Relaxed structures: LiCl

In LiCl, a fraction x of the Cl atoms was replaced by F. Every composition used one cell of 8 atoms with 4 of these sites, and the atoms and the lattice relaxed.

LiCl (Fm-3m), relaxed in LAK (VASP):
{"group": "Fm-3m", "cell": {"a": 5.104}, "sites": [["Cl", "4b", 0, 0, 0.5], ["Li", "4a", 0, 0, 0]]}

Li4Cl3F (Pm-3m), unstable to distortion according to a learned potential, relaxed in LDA (Quantum ESPRESSO):
{"group": "Pm-3m", "cell": {"a": 4.787}, "sites": [["Cl", "3d", 0, 0, 0.5], ["F", "1b", 0.5, 0.5, 0.5], ["Li", "1a", 0, 0, 0], ["Li", "3c", 0, 0.5, 0.5]]}

Li4Cl3F (Pm-3m), unstable to distortion according to a learned potential, relaxed in LAK (VASP):
{"group": "Pm-3m", "cell": {"a": 4.912}, "sites": [["Cl", "3d", 0, 0, 0.5], ["F", "1b", 0.5, 0.5, 0.5], ["Li", "1a", 0, 0, 0], ["Li", "3c", 0, 0.5, 0.5]]}

Li2ClF (P4/mmm), relaxed in LDA (Quantum ESPRESSO):
{"group": "P4/mmm", "cell": {"a": 3.256, "c": 4.499}, "sites": [["Cl", "1c", 0.5, 0.5, 0], ["F", "1b", 0, 0, 0.5], ["Li", "1a", 0, 0, 0], ["Li", "1d", 0.5, 0.5, 0.5]]}

Li2ClF (P4/mmm), relaxed in LAK (VASP):
{"group": "P4/mmm", "cell": {"a": 3.339, "c": 4.557}, "sites": [["Cl", "1c", 0.5, 0.5, 0], ["F", "1b", 0, 0, 0.5], ["Li", "1a", 0, 0, 0], ["Li", "1d", 0.5, 0.5, 0.5]]}

Li4ClF3 (Pm-3m), unstable to distortion according to a learned potential, relaxed in LDA (Quantum ESPRESSO):
{"group": "Pm-3m", "cell": {"a": 4.287}, "sites": [["Cl", "1a", 0, 0, 0], ["F", "3c", 0, 0.5, 0.5], ["Li", "1b", 0.5, 0.5, 0.5], ["Li", "3d", 0, 0, 0.5]]}

Li4ClF3 (Pm-3m), unstable to distortion according to a learned potential, relaxed in LAK (VASP):
{"group": "Pm-3m", "cell": {"a": 4.375}, "sites": [["Cl", "1a", 0, 0, 0], ["F", "3c", 0, 0.5, 0.5], ["Li", "1b", 0.5, 0.5, 0.5], ["Li", "3d", 0, 0, 0.5]]}
